Relaxed structures: V5Ru4Co

In V5Ru4Co, every Co atom was replaced by Ni, Ir or Pt. Each began in the structure of V5Ru4Co, and the atoms and the lattice relaxed within its symmetry.

V5Ru4Co (P4/mmm), spin-polarized, relaxed in PBEsol (VASP):
{"group": "P4/mmm", "cell": {"a": 2.979, "c": 14.424}, "sites": [["Co", "1d", 0.5, 0.5, 0.5], ["Ru", "2h", 0.5, 0.5, 0.1025], ["Ru", "2h", 0.5, 0.5, 0.3084], ["V", "1a", 0, 0, 0], ["V", "2g", 0, 0, 0.2062], ["V", "2g", 0, 0, 0.4107]]}

V5Ru4Ni (P4/mmm), unstable to distortion according to a learned potential, relaxed in PBEsol (VASP):
{"group": "P4/mmm", "cell": {"a": 3.004, "c": 14.208}, "sites": [["Ni", "1d", 0.5, 0.5, 0.5], ["Ru", "2h", 0.5, 0.5, 0.1032], ["Ru", "2h", 0.5, 0.5, 0.31], ["V", "1a", 0, 0, 0], ["V", "2g", 0, 0, 0.2075], ["V", "2g", 0, 0, 0.4114]]}

V5Ru4Ir (P4/mmm), unstable to distortion according to a learned potential, relaxed in PBEsol (VASP):
{"group": "P4/mmm", "cell": {"a": 2.867, "c": 16.156}, "sites": [["Ir", "1d", 0.5, 0.5, 0.5], ["Ru", "2h", 0.5, 0.5, 0.0965], ["Ru", "2h", 0.5, 0.5, 0.2864], ["V", "1a", 0, 0, 0], ["V", "2g", 0, 0, 0.1956], ["V", "2g", 0, 0, 0.3931]]}

V5Ru4Pt (P4/mmm), spin-polarized, unstable to distortion according to a learned potential, relaxed in PBEsol (VASP):
{"group": "P4/mmm", "cell": {"a": 3.056, "c": 14.307}, "sites": [["Pt", "1d", 0.5, 0.5, 0.5], ["Ru", "2h", 0.5, 0.5, 0.1004], ["Ru", "2h", 0.5, 0.5, 0.3013], ["V", "1a", 0, 0, 0], ["V", "2g", 0, 0, 0.199], ["V", "2g", 0, 0, 0.3934]]}

V5Ru4Pt (P4/mmm), held on the lattice of V5Ru4Co, spin-polarized, relaxed in r2SCAN (VASP):
{"group": "P4/mmm", "cell": {"a": 2.994, "c": 14.767}, "sites": [["Pt", "1d", 0.5, 0.5, 0.5], ["Ru", "2h", 0.5, 0.5, 0.1], ["Ru", "2h", 0.5, 0.5, 0.2969], ["V", "1a", 0, 0, 0], ["V", "2g", 0, 0, 0.1971], ["V", "2g", 0, 0, 0.3934]]}

V5Ru4Pt (P4/mmm), held on the lattice of V5Ru4Co, spin-polarized, relaxed in PBEsol (VASP):
{"group": "P4/mmm", "cell": {"a": 2.979, "c": 14.424}, "sites": [["Pt", "1d", 0.5, 0.5, 0.5], ["Ru", "2h", 0.5, 0.5, 0.1002], ["Ru", "2h", 0.5, 0.5, 0.2996], ["V", "1a", 0, 0, 0], ["V", "2g", 0, 0, 0.1985], ["V", "2g", 0, 0, 0.3928]]}
